Relaxed structures: Hg3Zn3SeTe5

Biaxial strain was applied to Hg3Zn3SeTe5 in the (0001) plane. Positive strain is tensile. The atoms and the rest of the lattice relaxed, so that the only stress is the imposed one.

Hg3Zn3SeTe5 (P3m1), relaxed in WC (SIESTA):
{"group": "P3m1", "cell": {"a": 4.399, "c": 21.445}, "sites": [["Hg", "1a", 0, 0, 0.164], ["Hg", "1a", 0, 0, 0.5032], ["Hg", "1a", 0, 0, 0.8251], ["Se", "1a", 0, 0, 0.7019], ["Te", "1a", 0, 0, 0.0341], ["Te", "1a", 0, 0, 0.3732], ["Te", "1b", "1/3", "2/3", 0.2137], ["Te", "1b", "1/3", "2/3", 0.5524], ["Te", "1b", "1/3", "2/3", 0.8746], ["Zn", "1b", "1/3", "2/3", 0.336], ["Zn", "1b", "1/3", "2/3", 0.6749], ["Zn", "1b", "1/3", "2/3", 0.9969]]}

Hg3Zn3SeTe5 (P3m1), +0.5% biaxial strain in the (0001) plane, relaxed in r2SCAN (VASP):
{"group": "P3m1", "cell": {"a": 4.442, "c": 21.892}, "sites": [["Hg", "1a", 0, 0, 0.1628], ["Hg", "1a", 0, 0, 0.5016], ["Hg", "1a", 0, 0, 0.8244], ["Se", "1a", 0, 0, 0.7025], ["Te", "1a", 0, 0, 0.0343], ["Te", "1a", 0, 0, 0.3731], ["Te", "1b", "1/3", "2/3", 0.2148], ["Te", "1b", "1/3", "2/3", 0.5534], ["Te", "1b", "1/3", "2/3", 0.876], ["Zn", "1b", "1/3", "2/3", 0.3358], ["Zn", "1b", "1/3", "2/3", 0.6744], ["Zn", "1b", "1/3", "2/3", 0.997]]}

Hg3Zn3SeTe5 (P3m1), +0.5% biaxial strain in the (0001) plane, relaxed in PBEsol (GPAW):
{"group": "P3m1", "cell": {"a": 4.4, "c": 21.689}, "sites": [["Hg", "1a", 0, 0, 0.1627], ["Hg", "1a", 0, 0, 0.5016], ["Hg", "1a", 0, 0, 0.8243], ["Se", "1a", 0, 0, 0.7022], ["Te", "1a", 0, 0, 0.0342], ["Te", "1a", 0, 0, 0.373], ["Te", "1b", "1/3", "2/3", 0.2147], ["Te", "1b", "1/3", "2/3", 0.5534], ["Te", "1b", "1/3", "2/3", 0.8761], ["Zn", "1b", "1/3", "2/3", 0.3359], ["Zn", "1b", "1/3", "2/3", 0.6748], ["Zn", "1b", "1/3", "2/3", 0.9971]]}

Hg3Zn3SeTe5 (P3m1), +0.5% biaxial strain in the (0001) plane, relaxed in WC (SIESTA):
{"group": "P3m1", "cell": {"a": 4.42, "c": 21.368}, "sites": [["Hg", "1a", 0, 0, 0.1644], ["Hg", "1a", 0, 0, 0.5037], ["Hg", "1a", 0, 0, 0.8255], ["Se", "1a", 0, 0, 0.7016], ["Te", "1a", 0, 0, 0.0338], ["Te", "1a", 0, 0, 0.373], ["Te", "1b", "1/3", "2/3", 0.2134], ["Te", "1b", "1/3", "2/3", 0.5521], ["Te", "1b", "1/3", "2/3", 0.8742], ["Zn", "1b", "1/3", "2/3", 0.3362], ["Zn", "1b", "1/3", "2/3", 0.675], ["Zn", "1b", "1/3", "2/3", 0.9971]]}

Hg3Zn3SeTe5 (P3m1), +1% biaxial strain in the (0001) plane, relaxed in r2SCAN (VASP):
{"group": "P3m1", "cell": {"a": 4.464, "c": 21.819}, "sites": [["Hg", "1a", 0, 0, 0.1631], ["Hg", "1a", 0, 0, 0.5021], ["Hg", "1a", 0, 0, 0.8248], ["Se", "1a", 0, 0, 0.7023], ["Te", "1a", 0, 0, 0.034], ["Te", "1a", 0, 0, 0.3729], ["Te", "1b", "1/3", "2/3", 0.2145], ["Te", "1b", "1/3", "2/3", 0.5531], ["Te", "1b", "1/3", "2/3", 0.8756], ["Zn", "1b", "1/3", "2/3", 0.3359], ["Zn", "1b", "1/3", "2/3", 0.6745], ["Zn", "1b", "1/3", "2/3", 0.9971]]}

Hg3Zn3SeTe5 (P3m1), +1% biaxial strain in the (0001) plane, relaxed in PBEsol (GPAW):
{"group": "P3m1", "cell": {"a": 4.422, "c": 21.617}, "sites": [["Hg", "1a", 0, 0, 0.1631], ["Hg", "1a", 0, 0, 0.502], ["Hg", "1a", 0, 0, 0.8246], ["Se", "1a", 0, 0, 0.702], ["Te", "1a", 0, 0, 0.034], ["Te", "1a", 0, 0, 0.3727], ["Te", "1b", "1/3", "2/3", 0.2144], ["Te", "1b", "1/3", "2/3", 0.5531], ["Te", "1b", "1/3", "2/3", 0.8757], ["Zn", "1b", "1/3", "2/3", 0.3361], ["Zn", "1b", "1/3", "2/3", 0.6749], ["Zn", "1b", "1/3", "2/3", 0.9972]]}

Hg3Zn3SeTe5 (P3m1), +1% biaxial strain in the (0001) plane, relaxed in WC (SIESTA):
{"group": "P3m1", "cell": {"a": 4.442, "c": 21.284}, "sites": [["Hg", "1a", 0, 0, 0.1649], ["Hg", "1a", 0, 0, 0.5041], ["Hg", "1a", 0, 0, 0.8259], ["Se", "1a", 0, 0, 0.7014], ["Te", "1a", 0, 0, 0.0336], ["Te", "1a", 0, 0, 0.3727], ["Te", "1b", "1/3", "2/3", 0.213], ["Te", "1b", "1/3", "2/3", 0.5517], ["Te", "1b", "1/3", "2/3", 0.8739], ["Zn", "1b", "1/3", "2/3", 0.3365], ["Zn", "1b", "1/3", "2/3", 0.6752], ["Zn", "1b", "1/3", "2/3", 0.9973]]}

Hg3Zn3SeTe5 (P3m1), +1.5% biaxial strain in the (0001) plane, relaxed in r2SCAN (VASP):
{"group": "P3m1", "cell": {"a": 4.487, "c": 21.753}, "sites": [["Hg", "1a", 0, 0, 0.1634], ["Hg", "1a", 0, 0, 0.5025], ["Hg", "1a", 0, 0, 0.8251], ["Se", "1a", 0, 0, 0.7022], ["Te", "1a", 0, 0, 0.0338], ["Te", "1a", 0, 0, 0.3728], ["Te", "1b", "1/3", "2/3", 0.2141], ["Te", "1b", "1/3", "2/3", 0.5529], ["Te", "1b", "1/3", "2/3", 0.8753], ["Zn", "1b", "1/3", "2/3", 0.336], ["Zn", "1b", "1/3", "2/3", 0.6747], ["Zn", "1b", "1/3", "2/3", 0.9972]]}

Hg3Zn3SeTe5 (P3m1), +1.5% biaxial strain in the (0001) plane, relaxed in PBEsol (GPAW):
{"group": "P3m1", "cell": {"a": 4.444, "c": 21.546}, "sites": [["Hg", "1a", 0, 0, 0.1635], ["Hg", "1a", 0, 0, 0.5024], ["Hg", "1a", 0, 0, 0.825], ["Se", "1a", 0, 0, 0.7019], ["Te", "1a", 0, 0, 0.0337], ["Te", "1a", 0, 0, 0.3725], ["Te", "1b", "1/3", "2/3", 0.2141], ["Te", "1b", "1/3", "2/3", 0.5528], ["Te", "1b", "1/3", "2/3", 0.8754], ["Zn", "1b", "1/3", "2/3", 0.3363], ["Zn", "1b", "1/3", "2/3", 0.675], ["Zn", "1b", "1/3", "2/3", 0.9974]]}

Hg3Zn3SeTe5 (P3m1), +1.5% biaxial strain in the (0001) plane, relaxed in WC (SIESTA):
{"group": "P3m1", "cell": {"a": 4.464, "c": 21.205}, "sites": [["Hg", "1a", 0, 0, 0.1652], ["Hg", "1a", 0, 0, 0.5046], ["Hg", "1a", 0, 0, 0.8262], ["Se", "1a", 0, 0, 0.7011], ["Te", "1a", 0, 0, 0.0333], ["Te", "1a", 0, 0, 0.3725], ["Te", "1b", "1/3", "2/3", 0.2127], ["Te", "1b", "1/3", "2/3", 0.5514], ["Te", "1b", "1/3", "2/3", 0.8735], ["Zn", "1b", "1/3", "2/3", 0.3367], ["Zn", "1b", "1/3", "2/3", 0.6754], ["Zn", "1b", "1/3", "2/3", 0.9975]]}

Hg3Zn3SeTe5 (P3m1), +1.5% biaxial strain in the (0001) plane, other dimensions held, relaxed in r2SCAN (VASP):
{"group": "P3m1", "cell": {"a": 4.487, "c": 21.963}, "sites": [["Hg", "1a", 0, 0, 0.1633], ["Hg", "1a", 0, 0, 0.5021], ["Hg", "1a", 0, 0, 0.8248], ["Se", "1a", 0, 0, 0.7026], ["Te", "1a", 0, 0, 0.0342], ["Te", "1a", 0, 0, 0.3731], ["Te", "1b", "1/3", "2/3", 0.2145], ["Te", "1b", "1/3", "2/3", 0.5529], ["Te", "1b", "1/3", "2/3", 0.8756], ["Zn", "1b", "1/3", "2/3", 0.3359], ["Zn", "1b", "1/3", "2/3", 0.6741], ["Zn", "1b", "1/3", "2/3", 0.9969]]}

Hg3Zn3SeTe5 (P3m1), +1.5% biaxial strain in the (0001) plane, other dimensions held, relaxed in PBEsol (GPAW):
{"group": "P3m1", "cell": {"a": 4.444, "c": 21.758}, "sites": [["Hg", "1a", 0, 0, 0.1632], ["Hg", "1a", 0, 0, 0.5021], ["Hg", "1a", 0, 0, 0.8248], ["Se", "1a", 0, 0, 0.7024], ["Te", "1a", 0, 0, 0.0342], ["Te", "1a", 0, 0, 0.3729], ["Te", "1b", "1/3", "2/3", 0.2143], ["Te", "1b", "1/3", "2/3", 0.5529], ["Te", "1b", "1/3", "2/3", 0.8757], ["Zn", "1b", "1/3", "2/3", 0.3359], ["Zn", "1b", "1/3", "2/3", 0.6745], ["Zn", "1b", "1/3", "2/3", 0.9971]]}

Hg3Zn3SeTe5 (P3m1), +1.5% biaxial strain in the (0001) plane, other dimensions held, relaxed in WC (SIESTA):
{"group": "P3m1", "cell": {"a": 4.464, "c": 21.448}, "sites": [["Hg", "1a", 0, 0, 0.1649], ["Hg", "1a", 0, 0, 0.504], ["Hg", "1a", 0, 0, 0.8261], ["Se", "1a", 0, 0, 0.7019], ["Te", "1a", 0, 0, 0.0338], ["Te", "1a", 0, 0, 0.3729], ["Te", "1b", "1/3", "2/3", 0.213], ["Te", "1b", "1/3", "2/3", 0.5515], ["Te", "1b", "1/3", "2/3", 0.874], ["Zn", "1b", "1/3", "2/3", 0.3362], ["Zn", "1b", "1/3", "2/3", 0.6747], ["Zn", "1b", "1/3", "2/3", 0.9971]]}
